Relaxed structures: InSe

A second layer was laid on a sheet of InSe, in different stackings. The atoms and the in-plane lattice relaxed, and the threefold axis kept the layers from sliding.

A sheet of InSe, relaxed in PBE+D3(BJ) (Quantum ESPRESSO):
4
Lattice="4.0215 0 0 -2.0108 3.4827 0 0 0 18.3632" pbc="T T F"
Se 0 2.322 6.488
In 0 0 7.786
In 0 0 10.578
Se 0 2.322 11.876

A sheet of InSe, two layers, parallel, Se over Se, relaxed in PBE+D3(BJ) (Quantum ESPRESSO):
8
Lattice="4.0181 0 0 -2.0091 3.4798 0 0 0 27.4686" pbc="T T F"
Se 0 0 6.492
In 2.009 1.16 7.791
In 2.009 1.16 10.584
Se 0 0 11.883
Se 0 0 15.586
In 2.009 1.16 16.885
In 2.009 1.16 19.677
Se 0 0 20.976

A sheet of InSe, two layers, parallel, Se over a hollow, relaxed in PBE+D3(BJ) (Quantum ESPRESSO):
8
Lattice="4.0261 0 0 -2.0131 3.4867 0 0 0 26.7686" pbc="T T F"
Se 0 0 6.536
In 2.013 1.162 7.831
In 2.013 1.162 10.623
Se 0 0 11.911
Se 0 2.324 14.856
In 0 0 16.146
In 0 0 18.938
Se 0 2.324 20.233

A sheet of InSe, two layers, turned 180°, Se over a hollow, relaxed in PBE+D3(BJ) (Quantum ESPRESSO):
8
Lattice="4.028 0 0 -2.014 3.4883 0 0 0 26.7686" pbc="T T F"
Se 0 0 6.568
In 2.014 1.163 7.862
In 2.014 1.163 10.654
Se 0 0 11.942
Se 0 2.326 14.826
In 2.014 1.163 16.115
In 2.014 1.163 18.907
Se 0 2.326 20.2
